Relaxed structures from a DFT study of P on O's site in Al2O3 (R-3c)

They can include metastable forms, forms that only their symmetry keeps from distorting, and reference structures, such as a clean host or a free molecule. Many lattices were held, and may come from another functional.

A supercell with the defect (32 Al, 47 O and 1 P atoms, charge -1), relaxed in r2SCAN:
80
Lattice="-4.7539 -8.2341 0 -9.5079 0 0 -4.7539 -2.7447 -8.6536" pbc="T T T"
Al -14.239 -8.218 -8.425
Al -9.514 -8.195 -8.431
Al -11.894 -4.09 -8.378
Al -7.136 -4.105 -8.443
O -8.6 -9.538 -7.686
O -11.067 -2.579 -7.676
O -13.33 -9.595 -7.584
O -15.884 -8.252 -7.602
O -11.163 -8.328 -7.594
O -13.525 -6.749 -7.569
O -8.78 -6.717 -7.583
O -6.217 -5.468 -7.598
O -13.583 -4.255 -7.647
O -8.771 -4.22 -7.583
O -6.425 -2.618 -7.603
O -10.971 -5.468 -7.542
Al -4.793 -2.68 -6.817
Al -11.884 -6.871 -6.722
Al -7.125 -6.771 -6.733
Al -9.492 -2.749 -6.733
Al -11.909 -9.602 -6.252
Al -16.476 -9.374 -6.324
Al -9.488 -5.509 -6.253
Al -14.238 -5.442 -6.235
O -14.865 -9.668 -5.449
O -10.323 -9.666 -5.422
O -12.608 -8.143 -5.403
O -7.848 -8.012 -5.442
O -10.41 -6.88 -5.406
O -15.164 -6.844 -5.41
O -12.601 -5.713 -5.375
O -7.853 -5.583 -5.414
O -10.111 -4.058 -5.367
O -5.57 -4.059 -5.395
P -12.669 -2.744 -5.407
O -8.036 -2.745 -5.408
Al -9.484 -8.282 -4.582
Al -14.242 -8.215 -4.564
Al -7.156 -4.122 -4.565
Al -11.722 -4.35 -4.495
Al -11.879 -6.952 -4.084
Al -7.13 -6.852 -4.095
Al -9.492 -2.74 -4.083
Al -4.794 -2.809 -3.999
O -6.217 -8.255 -3.275
O -10.971 -8.255 -3.22
O -13.533 -7.004 -3.234
O -8.77 -6.971 -3.248
O -11.132 -5.469 -3.214
O -6.41 -5.392 -3.223
O -8.576 -4.127 -3.233
O -6.425 -2.868 -3.214
O -8.772 -1.267 -3.233
O -4.076 -1.231 -3.169
O -3.846 -4.185 -3.131
O -11.065 -2.908 -3.139
Al -9.485 -5.505 -2.392
Al -4.761 -5.528 -2.386
Al -7.137 -1.383 -2.373
Al -2.386 -1.399 -2.438
Al -14.273 -8.253 -1.93
Al -9.512 -8.234 -1.914
Al -11.898 -4.113 -1.894
Al -7.131 -4.12 -1.917
O -12.623 -8.356 -1.087
O -7.859 -8.335 -1.082
O -5.499 -6.756 -1.111
O -10.227 -6.739 -1.09
O -12.795 -5.489 -1.081
O -8.047 -5.489 -1.081
O -10.226 -4.241 -1.073
O -5.498 -4.224 -1.053
O -7.86 -2.645 -1.081
O -3.116 -2.625 -1.076
O -10.443 -1.365 -1.092
O -5.689 -1.379 -1.07
Al -11.898 -6.865 -0.27
Al -7.131 -6.858 -0.246
Al -9.512 -2.744 -0.25
Al -4.765 -2.725 -0.234

A supercell with the defect (64 Al, 95 O and 1 P atoms, charge -1), relaxed in r2SCAN:
160
Lattice="9.5079 -5.4894 -4.3268 0 10.9788 -4.3268 9.5079 5.4894 4.3268" pbc="T T T"
Al 9.464 5.566 -6.824
Al 12.058 7.087 -6.328
Al 9.51 2.789 -6.233
Al 7.087 6.879 -6.25
O 13.672 6.802 -5.451
O 8.581 1.375 -5.407
O 11.161 2.521 -5.376
O 8.674 4.171 -5.388
O 6.181 5.489 -5.408
P 11.093 5.489 -5.408
O 4.015 6.754 -5.398
O 8.674 6.808 -5.428
O 6.372 8.363 -5.419
O 11.161 8.457 -5.441
Al 9.496 0.01 -4.571
Al 7.087 4.1 -4.567
Al 9.51 8.19 -4.584
Al 4.739 8.25 -4.568
Al 14.297 8.254 -4.557
Al 12.058 3.891 -4.489
Al 9.488 -2.707 -4.125
Al 11.866 1.298 -4.087
Al 7.123 1.37 -4.085
Al 4.745 5.497 -4.09
Al 14.287 5.493 -4.08
Al 2.367 9.642 -4.057
Al 7.139 9.601 -4.093
Al 11.879 9.609 -4.09
Al 16.646 9.602 -4.094
Al 9.464 5.413 -3.992
O 10.415 -4.042 -3.379
O 3.201 11.149 -3.356
O 7.836 -2.837 -3.276
O 10.226 -1.24 -3.258
O 5.66 4.116 -3.252
O 12.802 8.214 -3.262
O 17.545 8.225 -3.255
O 0.673 9.468 -3.32
O 5.495 9.491 -3.252
O 10.237 9.503 -3.25
O 17.334 11.103 -3.275
O 5.477 -1.258 -3.244
O 8.04 0 -3.245
O 12.824 0 -3.245
O 10.226 1.24 -3.232
O 5.477 1.257 -3.246
O 7.836 2.837 -3.214
O 12.637 2.761 -3.202
O 15.205 4.108 -3.229
O 3.103 5.383 -3.25
O 7.826 5.365 -3.215
O 0.729 6.965 -3.24
O 5.483 6.973 -3.245
O 10.181 7 -3.17
O 15.003 6.977 -3.238
O 8.037 8.243 -3.235
O 3.294 8.253 -3.228
O 14.991 9.495 -3.245
O 7.865 11.088 -3.249
O 12.611 11.084 -3.24
O 10.429 12.345 -3.228
O 15.168 12.352 -3.238
O 10.415 4.042 -3.111
O 12.709 5.319 -3.134
Al 7.123 -1.37 -2.405
Al 11.866 -1.299 -2.403
Al 4.75 2.743 -2.417
Al 9.488 2.707 -2.365
Al 14.286 2.734 -2.376
Al 11.875 6.826 -2.433
Al 2.371 6.859 -2.4
Al 7.138 6.866 -2.396
Al 16.647 6.867 -2.397
Al 4.779 10.975 -2.41
Al 9.51 10.971 -2.404
Al 14.253 10.971 -2.4
Al 4.748 0.005 -1.923
Al 9.496 -0.01 -1.919
Al 14.277 -0.001 -1.92
Al 2.388 4.116 -1.943
Al 7.13 4.11 -1.914
Al 11.865 4.105 -1.878
Al 16.64 4.122 -1.929
Al 4.789 8.214 -1.933
Al 9.511 8.236 -1.919
Al 14.247 8.217 -1.922
Al 7.142 12.356 -1.922
Al 11.878 12.354 -1.913
O 3.829 -1.372 -1.092
O 8.581 -1.375 -1.083
O 13.355 -1.359 -1.077
O 6.399 -0.104 -1.085
O 11.16 -0.069 -1.089
O 15.912 -0.107 -1.086
O 4.023 1.511 -1.111
O 8.778 1.471 -1.07
O 13.548 1.469 -1.064
O 6.212 2.744 -1.081
O 15.72 2.745 -1.082
O 1.46 2.762 -1.134
O 4.04 4.02 -1.099
O 13.531 3.978 -1.052
O 18.285 4.018 -1.094
O 1.652 5.558 -1.074
O 6.404 5.596 -1.078
O 11.153 5.6 -1.064
O 15.907 5.593 -1.079
O 3.848 6.848 -1.086
O 8.585 6.856 -1.068
O 13.337 6.861 -1.071
O 6.425 8.108 -1.08
O 11.162 8.125 -1.078
O 15.88 8.104 -1.071
O 8.787 9.718 -1.08
O 13.523 9.714 -1.092
O 6.255 10.979 -1.082
O 10.966 10.979 -1.082
O 8.787 12.239 -1.083
O 6.425 13.85 -1.084
O 11.162 13.832 -1.085
O 10.968 2.727 -1.029
O 8.761 3.993 -1.046
O 4.164 9.665 -1.039
Al 2.357 1.385 -0.285
Al 7.132 1.368 -0.234
Al 11.895 1.373 -0.22
Al 16.637 1.379 -0.249
Al 4.769 5.49 -0.243
Al 9.505 5.483 -0.235
Al 14.256 5.484 -0.24
Al 7.142 9.601 -0.241
Al 11.878 9.603 -0.25
Al 9.511 13.722 -0.244
Al 4.779 2.755 0.213
Al 7.141 6.86 0.24
Al 11.884 6.864 0.226
Al 9.51 10.986 0.241
Al 9.517 2.741 0.261
Al 14.257 2.746 0.254
O 3.129 2.728 1.039
O 5.697 1.381 1.066
O 7.868 2.63 1.089
O 12.616 2.626 1.096
O 5.496 4.231 1.076
O 10.237 4.228 1.089
O 8.053 5.489 1.082
O 12.8 5.489 1.082
O 5.496 6.748 1.087
O 10.237 6.75 1.075
O 7.868 8.348 1.075
O 12.616 8.352 1.068
O 10.429 9.612 1.065
O 7.865 10.869 1.086
Al 7.141 4.118 1.923
Al 11.884 4.114 1.937
Al 9.517 8.237 1.903
Al 9.505 5.495 2.398
O 8.585 4.122 3.231
O 11.153 5.378 3.228
O 8.761 6.986 3.21

A supercell with the defect (32 Al, 47 O and 1 P atoms, charge -1), relaxed in HSE06:
80
Lattice="-4.7509 -8.2288 0 -9.5018 0 0 -4.7509 -2.7429 -8.6486" pbc="T T T"
Al -14.232 -8.213 -8.419
Al -9.51 -8.189 -8.425
Al -11.888 -4.088 -8.37
Al -7.134 -4.103 -8.439
O -8.597 -9.531 -7.682
O -11.064 -2.578 -7.669
O -13.323 -9.59 -7.579
O -11.158 -8.323 -7.59
O -15.876 -8.247 -7.597
O -13.519 -6.746 -7.564
O -8.776 -6.712 -7.578
O -6.215 -5.464 -7.593
O -13.576 -4.255 -7.643
O -8.767 -4.218 -7.579
O -6.423 -2.617 -7.599
O -10.966 -5.465 -7.538
Al -4.793 -2.677 -6.817
Al -11.879 -6.867 -6.72
Al -7.122 -6.765 -6.73
Al -9.487 -2.749 -6.73
Al -16.465 -9.366 -6.317
Al -11.904 -9.595 -6.246
Al -9.484 -5.507 -6.249
Al -14.231 -5.437 -6.229
O -14.856 -9.663 -5.444
O -10.318 -9.66 -5.421
O -12.602 -8.138 -5.399
O -7.845 -8.006 -5.438
O -10.406 -6.877 -5.403
O -15.156 -6.839 -5.407
O -12.595 -5.712 -5.373
O -7.85 -5.58 -5.411
O -10.106 -4.055 -5.366
O -5.568 -4.058 -5.39
P -12.666 -2.743 -5.404
O -8.033 -2.744 -5.405
Al -9.479 -8.279 -4.581
Al -14.235 -8.209 -4.561
Al -7.153 -4.12 -4.564
Al -11.714 -4.351 -4.495
Al -11.873 -6.95 -4.081
Al -7.128 -6.848 -4.091
Al -9.488 -2.737 -4.08
Al -4.794 -2.809 -3.993
O -6.215 -8.25 -3.273
O -10.966 -8.251 -3.217
O -13.526 -7.001 -3.232
O -8.767 -6.967 -3.246
O -11.126 -5.466 -3.213
O -6.408 -5.389 -3.22
O -8.572 -4.125 -3.231
O -6.423 -2.867 -3.211
O -8.769 -1.266 -3.231
O -4.075 -1.229 -3.167
O -3.846 -4.184 -3.128
O -11.062 -2.906 -3.14
Al -9.481 -5.502 -2.391
Al -4.76 -5.525 -2.385
Al -7.134 -1.383 -2.371
Al -2.386 -1.399 -2.44
Al -14.266 -8.249 -1.927
Al -9.508 -8.229 -1.911
Al -11.893 -4.111 -1.893
Al -7.128 -4.118 -1.915
O -12.617 -8.352 -1.086
O -7.855 -8.33 -1.082
O -5.497 -6.753 -1.111
O -10.223 -6.736 -1.089
O -12.789 -5.486 -1.081
O -8.044 -5.486 -1.081
O -10.222 -4.239 -1.073
O -5.496 -4.221 -1.051
O -7.856 -2.644 -1.08
O -3.117 -2.623 -1.076
O -10.439 -1.365 -1.092
O -5.688 -1.378 -1.069
Al -11.893 -6.862 -0.27
Al -9.507 -2.743 -0.25
Al -7.128 -6.854 -0.247
Al -4.764 -2.723 -0.234

A supercell with the defect (32 Al, 47 O and 1 P atoms, charge -1), relaxed in PBEsol:
80
Lattice="-4.7727 -8.2666 0 -9.5455 0 0 -4.7727 -2.7555 -8.6721" pbc="T T T"
Al -7.167 -4.122 -8.461
Al -14.296 -8.251 -8.439
Al -9.554 -8.228 -8.446
Al -11.944 -4.104 -8.388
O -8.631 -9.575 -7.698
O -13.641 -4.273 -7.662
O -11.113 -2.585 -7.693
O -13.383 -9.634 -7.601
O -11.209 -8.364 -7.61
O -15.95 -8.282 -7.623
O -13.582 -6.774 -7.584
O -8.817 -6.742 -7.6
O -11.015 -5.49 -7.557
O -6.241 -5.488 -7.615
O -8.809 -4.239 -7.599
O -6.455 -2.627 -7.619
Al -7.154 -6.796 -6.751
Al -4.816 -2.691 -6.832
Al -11.933 -6.9 -6.739
Al -9.532 -2.762 -6.749
Al -11.96 -9.64 -6.263
Al -16.544 -9.409 -6.339
Al -9.528 -5.533 -6.263
Al -14.294 -5.461 -6.245
O -14.925 -9.709 -5.461
O -7.881 -8.042 -5.455
O -10.365 -9.711 -5.432
O -12.66 -8.175 -5.415
O -15.228 -6.87 -5.423
O -10.455 -6.91 -5.416
O -12.653 -5.74 -5.386
O -7.885 -5.607 -5.425
O -10.153 -4.073 -5.378
O -5.593 -4.07 -5.408
P -12.719 -2.755 -5.418
O -8.073 -2.756 -5.42
Al -9.521 -8.318 -4.595
Al -14.301 -8.247 -4.576
Al -7.187 -4.139 -4.577
Al -11.771 -4.371 -4.503
Al -11.928 -6.983 -4.089
Al -7.16 -6.879 -4.101
Al -9.533 -2.75 -4.09
Al -4.817 -2.82 -4.007
O -6.242 -8.287 -3.283
O -8.808 -7.002 -3.255
O -11.014 -8.29 -3.226
O -13.589 -7.034 -3.24
O -11.179 -5.494 -3.216
O -6.438 -5.411 -3.23
O -8.611 -4.143 -3.24
O -6.455 -2.881 -3.221
O -8.811 -1.27 -3.24
O -4.096 -1.236 -3.177
O -3.859 -4.203 -3.142
O -11.111 -2.924 -3.145
Al -2.398 -1.407 -2.452
Al -9.523 -5.527 -2.4
Al -4.781 -5.549 -2.394
Al -7.167 -1.389 -2.379
Al -14.332 -8.286 -1.93
Al -9.552 -8.266 -1.913
Al -11.946 -4.131 -1.894
Al -7.161 -4.136 -1.918
O -12.675 -8.391 -1.088
O -7.89 -8.371 -1.086
O -10.268 -6.764 -1.091
O -5.522 -6.782 -1.112
O -12.851 -5.512 -1.084
O -8.082 -5.512 -1.084
O -10.266 -4.261 -1.077
O -5.52 -4.242 -1.056
O -7.891 -2.654 -1.082
O -3.131 -2.635 -1.08
O -10.489 -1.372 -1.095
O -5.716 -1.384 -1.071
Al -11.946 -6.892 -0.275
Al -7.161 -6.887 -0.25
Al -9.552 -2.756 -0.255
Al -4.786 -2.736 -0.237
